Relaxed structures: MgZnTe2

Films of MgZnTe2 with (11-20) faces were cut to different thicknesses. Each has the bulk's composition, and bare surfaces. The in-plane lattice was held at the bulk's, and all atoms relaxed.

MgZnTe2 (P3m1), relaxed in r2SCAN (VASP):
{"group": "P3m1", "cell": {"a": 4.429, "c": 7.326}, "sites": [["Mg", "1b", "1/3", "2/3", 0.0017], ["Te", "1b", "1/3", "2/3", 0.3846], ["Te", "1c", "2/3", "1/3", 0.8632], ["Zn", "1c", "2/3", "1/3", 0.5006]]}

The (11-20) surface of MgZnTe2 (P3m1), 4.4 Å film, relaxed in r2SCAN (VASP):
8
Lattice="7.3264 0 0 0 7.671 0 0 0 15.2001" pbc="T T F"
Te 1.141 6.388 6.192
Te 4.638 1.295 6.393
Zn 3.494 6.779 7.194
Mg 7.212 0.88 7.264
Mg 7.212 4.716 7.936
Zn 3.494 2.944 8.006
Te 4.638 5.131 8.807
Te 1.141 2.552 9.008

The (11-20) surface of MgZnTe2 (P3m1), 6.6 Å film, relaxed in r2SCAN (VASP):
12
Lattice="7.3264 0 0 0 7.671 0 0 0 17.4001" pbc="T T F"
Te 1.062 6.229 6.259
Te 4.522 1.396 6.395
Mg 7.175 0.913 6.843
Zn 3.449 6.801 7.024
Te 1.084 2.538 8.7
Zn 3.812 2.494 8.7
Te 4.63 5.125 8.7
Mg 0.186 5.192 8.7
Zn 3.449 6.801 10.376
Mg 7.175 0.913 10.557
Te 4.522 1.396 11.005
Te 1.062 6.229 11.141

The (11-20) surface of MgZnTe2 (P3m1), 8.8 Å film, relaxed in r2SCAN (VASP):
16
Lattice="7.3264 0 0 0 7.671 0 0 0 19.6002" pbc="T T F"
Te 1.05 6.273 6.153
Te 4.511 1.369 6.422
Mg 7.136 0.867 6.989
Zn 3.393 6.801 7.074
Mg 0.12 5.148 8.493
Zn 3.762 2.547 8.646
Te 4.602 5.131 8.709
Te 1.068 2.549 8.761
Te 1.068 6.384 10.839
Te 4.602 1.295 10.891
Zn 3.762 6.383 10.954
Mg 0.12 1.312 11.107
Zn 3.393 2.965 12.526
Mg 7.136 4.703 12.612
Te 4.511 5.204 13.178
Te 1.05 2.437 13.447
